Relaxed structures: Co21B6Ge2

In Co21B6Ge2, one Co atom in 21 (next to 12 Co) was replaced by Mn, Cu or Pt. All runs used one cell of 29 atoms, in which the atoms and the lattice relaxed.

Co21B6Ge2 (Fm-3m), spin-polarized, relaxed in PBEsol (VASP):
{"group": "Fm-3m", "cell": {"a": 10.301}, "sites": [["B", "24e", 0, 0, 0.2775], ["Co", "4a", 0, 0, 0], ["Co", "32f", 0.1197, 0.1197, 0.3803], ["Co", "48h", 0, 0.1677, 0.1677], ["Ge", "8c", 0.25, 0.25, 0.25]]}

Mn substituting for Co (next to 12 Co) in Co21B6Ge2 (Fm-3m), 1 in 21, spin-polarized, relaxed in PBEsol (VASP):
{"group": "Fm-3m", "cell": {"a": 10.283}, "sites": [["B", "24e", 0, 0, 0.2761], ["Co", "32f", 0.1192, 0.1192, 0.3807], ["Co", "48h", 0, 0.168, 0.168], ["Ge", "8c", 0.25, 0.25, 0.25], ["Mn", "4a", 0, 0, 0]]}

Cu substituting for Co (next to 12 Co) in Co21B6Ge2 (Fm-3m), 1 in 21, spin-polarized, relaxed in PBEsol (VASP):
{"group": "Fm-3m", "cell": {"a": 10.309}, "sites": [["B", "24e", 0, 0, 0.2777], ["Co", "32f", 0.1197, 0.1197, 0.3803], ["Co", "48h", 0, 0.169, 0.169], ["Cu", "4a", 0, 0, 0], ["Ge", "8c", 0.25, 0.25, 0.25]]}

Pt substituting for Co (next to 12 Co) in Co21B6Ge2 (Fm-3m), 1 in 21, spin-polarized, relaxed in PBEsol (VASP):
{"group": "Fm-3m", "cell": {"a": 10.356}, "sites": [["B", "24e", 0, 0, 0.278], ["Co", "32f", 0.1195, 0.1195, 0.3805], ["Co", "48h", 0, 0.1708, 0.1708], ["Ge", "8c", 0.25, 0.25, 0.25], ["Pt", "4a", 0, 0, 0]]}
